Relaxed structures: Sr2AlTaO6

One point defect at a time was put into Sr2AlTaO6: Sr vacancy; Al-on-Ta antisite; Sr-on-Ta antisite. The perfect cell has 40 atoms. Its lattice was held, and the atoms relaxed.

Sr2AlTaO6 (Fm-3m), relaxed in PBE (VASP):
{"group": "Fm-3m", "cell": {"a": 7.86}, "sites": [["Al", "4b", 0, 0, 0.5], ["O", "24e", 0, 0, 0.2542], ["Sr", "8c", 0.25, 0.25, 0.25], ["Ta", "4a", 0, 0, 0]]}

A neutral Sr vacancy in Sr2AlTaO6 (Fm-3m), 40-atom cell, relaxed in PBE (VASP):
{"group": "P-43m", "cell": {"a": 7.86}, "sites": [["Al", "4e", 0.2494, 0.2494, 0.7506], ["O", "12i", 0.0053, 0.2559, 0.7441], ["O", "12i", 0.2506, 0.2506, 0.5033], ["Sr", "1b", 0.5, 0.5, 0.5], ["Sr", "3c", 0, 0.5, 0.5], ["Sr", "3d", 0, 0, 0.5], ["Ta", "4e", 0.2444, 0.2444, 0.2444]]}

A neutral Al-on-Ta antisite in Sr2AlTaO6 (Fm-3m), 40-atom cell, spin-polarized, relaxed in PBE (VASP):
{"group": "Pm-3m", "cell": {"a": 7.86}, "sites": [["Al", "1a", 0, 0, 0], ["Al", "1b", 0.5, 0.5, 0.5], ["Al", "3d", 0, 0, 0.5], ["O", "6e", 0, 0, 0.2499], ["O", "6f", 0.2532, 0.5, 0.5], ["O", "12h", 0, 0.2452, 0.5], ["Sr", "8g", 0.2442, 0.2442, 0.2442], ["Ta", "3c", 0, 0.5, 0.5]]}

A neutral Sr-on-Ta antisite in Sr2AlTaO6 (Fm-3m), 40-atom cell, spin-polarized, relaxed in PBE (VASP):
40
Lattice="-7.8602 0 0 0 0 7.8602 0 7.8602 0" pbc="T T T"
O -1.965 3.709 0.035
O -3.681 5.913 0.021
O -5.648 7.506 0.261
O -7.6 2.217 0.357
Sr -1.923 1.923 1.916
O -7.84 4.187 1.946
O -3.709 0.042 1.959
Sr -5.817 1.975 2.005
O -3.972 3.9 1.997
Sr -2.011 5.818 1.971
Sr -5.89 5.855 2.041
O -0.352 7.592 2.212
O -5.913 0.026 3.678
O -0.042 1.965 3.699
Ta -3.932 0.002 3.927
Al -0.002 0.002 3.927
Al -3.932 3.932 3.927
Ta -0.002 3.932 3.927
O -2.003 3.973 3.896
O -3.964 5.862 3.885
O -3.901 2.003 3.968
O -5.862 3.891 3.957
O -7.823 5.899 4.154
O -1.952 7.838 4.175
O -7.513 0.273 5.641
Sr -1.975 2.009 5.812
Sr -2.048 5.889 5.848
Sr -5.854 2.047 5.882
O -0.025 3.678 5.907
O -3.893 3.964 5.856
Sr -5.942 5.941 5.937
O -4.156 7.822 5.894
O -0.265 5.647 7.496
O -2.217 0.358 7.592
O -4.184 1.951 7.832
O -5.9 4.156 7.818
Al -3.932 0.002 7.857
Sr -0.002 0.002 7.857
Ta -3.932 3.932 7.857
Al -0.002 3.932 7.857
